Relaxed structures: In2PbBr6

In In2PbBr6, every Br atom was replaced by Cl or I. Each began in the structure of In2PbBr6, and the atoms and the lattice relaxed within its symmetry.

In2PbBr6 (R3), relaxed in vdW-DF3-opt2 (Quantum ESPRESSO):
{"group": "R3", "cell": {"a": 7.421, "c": 18.409}, "sites": [["Br", "9b", 0.0082, 0.4375, 0.5569], ["Br", "9b", 0.0764, 0.7423, 0.3855], ["In", "3a", 0, 0, 0.5252], ["In", "3a", 0, 0, 0.7977], ["Pb", "3a", 0, 0, 0.0043]]}

In2PbBr6 (R3), relaxed in vdW-DF-C09 (SIESTA):
{"group": "R3", "cell": {"a": 7.262, "c": 17.934}, "sites": [["Br", "9b", 0.0098, 0.5866, 0.0488], ["Br", "9b", 0.1086, 0.3348, 0.8891], ["In", "3a", 0, 0, 0.5353], ["In", "3a", 0, 0, 0.7961], ["Pb", "3a", 0, 0, 0.009]]}

In2PbCl6 (R3), relaxed in vdW-DF3-opt2 (Quantum ESPRESSO):
{"group": "R3", "cell": {"a": 7.054, "c": 17.31}, "sites": [["Cl", "9b", 0.0031, 0.5862, 0.9496], ["Cl", "9b", 0.1149, 0.3468, 0.7779], ["In", "3a", 0, 0, 0.2046], ["In", "3a", 0, 0, 0.4671], ["Pb", "3a", 0, 0, 0.9918]]}

In2PbCl6 (R3), relaxed in vdW-DF-C09 (SIESTA):
{"group": "R3", "cell": {"a": 6.885, "c": 17.031}, "sites": [["Cl", "9b", 0.0954, 0.7545, 0.2857], ["Cl", "9b", 0.1185, 0.3356, 0.7785], ["In", "3a", 0, 0, 0.2052], ["In", "3a", 0, 0, 0.4602], ["Pb", "3a", 0, 0, 0.9879]]}

In2PbI6 (R3), relaxed in vdW-DF3-opt2 (Quantum ESPRESSO):
{"group": "R3", "cell": {"a": 7.946, "c": 20.129}, "sites": [["I", "9b", 0.0037, 0.419, 0.5593], ["I", "9b", 0.0648, 0.7293, 0.3876], ["In", "3a", 0, 0, 0.5113], ["In", "3a", 0, 0, 0.8025], ["Pb", "3a", 0, 0, 0.9998]]}

In2PbI6 (R3), relaxed in vdW-DF-C09 (SIESTA):
{"group": "R3", "cell": {"a": 7.794, "c": 19.494}, "sites": [["I", "9b", 0.0094, 0.5976, 0.0513], ["I", "9b", 0.0953, 0.339, 0.8915], ["In", "3a", 0, 0, 0.5214], ["In", "3a", 0, 0, 0.8003], ["Pb", "3a", 0, 0, 0.0043]]}

In2PbCl6 (R3), held on the lattice of In2PbBr6, relaxed in r2SCAN (our DFT code):
{"group": "R3", "cell": {"a": 7.548, "c": 18.68}, "sites": [["Cl", "9b", 0.0485, 0.2825, 0.8904], ["Cl", "9b", 0.0713, 0.7022, 0.395], ["In", "3a", 0, 0, 0.5012], ["In", "3a", 0, 0, 0.7998], ["Pb", "3a", 0, 0, 0.9969]]}

In2PbCl6 (R3), held on the lattice of In2PbBr6, relaxed in PBEsol (our DFT code):
{"group": "R3", "cell": {"a": 7.423, "c": 18.528}, "sites": [["Cl", "9b", 0.0389, 0.2827, 0.8908], ["Cl", "9b", 0.064, 0.6948, 0.3949], ["In", "3a", 0, 0, 0.4974], ["In", "3a", 0, 0, 0.8012], ["Pb", "3a", 0, 0, 0.9985]]}

In2PbCl6 (R3), held on the lattice of In2PbBr6, relaxed in vdW-DF3-opt2 (Quantum ESPRESSO):
{"group": "R3", "cell": {"a": 7.421, "c": 18.412}, "sites": [["Cl", "9b", 0.0381, 0.4378, 0.5569], ["Cl", "9b", 0.073, 0.7137, 0.3917], ["In", "3a", 0, 0, 0.5098], ["In", "3a", 0, 0, 0.7988], ["Pb", "3a", 0, 0, 0.9999]]}

In2PbCl6 (R3), held on the lattice of In2PbBr6, relaxed in vdW-DF-C09 (SIESTA):
{"group": "R3", "cell": {"a": 7.26, "c": 17.941}, "sites": [["Cl", "9b", 0.0242, 0.4447, 0.5568], ["Cl", "9b", 0.0778, 0.7326, 0.3871], ["In", "3a", 0, 0, 0.5204], ["In", "3a", 0, 0, 0.7972], ["Pb", "3a", 0, 0, 0.0048]]}
